Orthorhombic Ir5Au from first principles

Ir5Au was derived from Ir5Pt (Cmmm) by replacing Pt by Au.

The geometry is from r2SCAN (VASP, 450 eV cutoff) under symmetry constraints. Single-point runs followed with RPA@r2SCAN (VASP). Values from the machine-learned potential SevenNet-l3i5 follow a separate relaxation.

Computing times, on virtual CPUs of a shared AMD EPYC server
Method | k-points | One run
r2SCAN (VASP) | 11×11×10 | not given
r2SCAN (GPAW) | 11×11×10 | 11 min on 8 CPUs
mBEEF (VASP) | 11×11×10 | not given
RPA@r2SCAN (VASP) | n/a | not given
SevenNet-l3i5 | n/a | under 1 s on 1 CPU
One run is the wall time to compute the 6-atom cell from scratch, at fixed geometry with those k-points, plus any analysis of its bands, orbitals and charges, which differs between methods. The RPA's time for a cell covers about twenty starts of its program, on the primitive cell and several k-meshes, which count as one run.

The RPA's numerical error is about 5 meV per atom in a crystal with a clear gap and 15 in one without, or at times three times that, so it doesn't resolve smaller differences. The density of states is a broadened average over interpolated bands, and can be 20% or more from the value at the Fermi level itself.

The crystal is orthorhombic (Cmmm). Its primitive cell in POSCAR format:
Ir5Au
1.0
1.9433 -5.8914 0
1.9433 5.8914 0
0 0 3.88
Ir Au
5 1
Direct
0 0 0
0.6711 0.3289 0
0.3289 0.6711 0
0.8264 0.1736 0.5
0.1736 0.8264 0.5
0.5 0.5 0.5

Method | Formation energy (eV/atom) | Volume per atom (Å³) | Bulk modulus (GPa) | Density of states at E_F (states/eV per atom)
r2SCAN | 0.253 | 14.81 | n/a | 1.25
RPA@r2SCAN | 0.238 | n/a | n/a | n/a
SevenNet-l3i5 | 0.202 | 15.12 | 259 | n/a

It has no band gap in r2SCAN, and the states at the Fermi level are mainly Ir d.

At 0 K, SevenNet-l3i5 finds it unstable, with imaginary vibration in a supercell of 48 atoms (down to 46i cm⁻¹). In r2SCAN it is unstable against its elements.